CaFeNiAs2 (I-4m2)

The starting structure is a calculated one from the Open Quantum Materials Database.

Structure relaxed by r2SCAN in our DFT code. Also run on that structure: the hybrid HSE06 (our DFT code). Relaxed separately: PBEsol (our DFT code).

Computing times, on virtual CPUs of a shared AMD EPYC server
Method | k-points | One run
r2SCAN (our DFT code) | 9×9×9 | 73 s on 2 CPUs
r2SCAN (VASP) | 9×9×9 | not given
PBEsol (our DFT code) | 9×9×9 | 1.8 min on 1 CPU
OFR2 (VASP) | 9×9×9 | not given
r2SCAN (our DFT code, second run) | 9×9×9 | 74 s on 1 CPU
HSE06 (our DFT code) | 9×9×9 | 3.9 min on 12 CPUs
HSEsol (our DFT code) | 9×9×9 | 2.9 min on 12 CPUs
PBEsol+DMFT (w2dynamics) | 10×10×10 | not given
One run is the wall time to compute the 5-atom cell from scratch, at fixed geometry with those k-points, plus any analysis of its bands, orbitals and charges, which differs between methods. DMFT's k-points and times are for primitive cells, which can have fewer atoms, and one run covers its bands and all the iterations of its loop.

r2SCAN tends to overstate a metal's moments. HSE06 tends to make a metal's bands too wide and its moments too large, so a GGA is often nearer to measurement. The density of states is a broadened average over interpolated bands, and can be 20% or more from the value at the Fermi level itself. Bulk CaFeNiAs2 was computed with parallel spins. At its relaxed geometry under PBEsol, the lower of two antiparallel starts ends about 30 meV per magnetic atom lower, so the moment, gap and stability given are not the ground state's. That test may not hold for r2SCAN, which finds much larger moments.

The crystal is tetragonal (I-4m2). Its primitive cell in extended XYZ format, in Å:
5
Lattice="-4.0216 0 0 0 4.0216 0 2.0108 -2.0108 -5.2539" pbc="T T T"
Ca 0 0 0
Fe 0 2.011 -2.627
Ni -2.011 0 -2.627
As -2.011 2.011 -1.381
As 0 0 -3.873

At 0 K, PBEsol finds no imaginary vibration at the zone centre.

Property | Method and value
Formation energy (eV/atom) | r2SCAN gives −0.621, PBEsol gives −0.627
Spin moment per atom (μB) | r2SCAN gives 0.50, HSE06 gives 0.59, PBEsol gives 0.33
Volume per atom (Å³) | r2SCAN gives 17.00, PBEsol gives 16.09
Bulk modulus (GPa) | PBEsol gives 90
Density of states at E_F (states/eV per atom) | r2SCAN gives 0.53, HSE06 gives 0.34, PBEsol gives 0.56
Shear modulus (GPa) | PBEsol gives 51

It has no band gap in r2SCAN. It has none in HSE06 or HSEsol either. The hybrid HSE06 in the program VASP has no result, as it failed a test of convergence. Dynamical mean-field theory (PBEsol+DMFT in w2dynamics; U = 6.6 eV and J = 0.82 eV on Fe d; U = 8.5 eV and J = 0.93 eV on Ni d; a static U of 2 eV on As p) describes the paramagnet at 600 K. Such results depend on U and J, and some true Mott insulators stay metals. The paramagnet is a bad metal, in which d electrons of Fe scatter too strongly to form quasiparticles, so it has no mass enhancement. It has unscreened d moments of up to 1.5 μB.

The measured saturation moment per atom is 0.04 μB at 2 K (Pobel et al., 2013; on samples of about this composition whose sites are disordered; it includes the orbital moment), while r2SCAN gives 0.50 μB.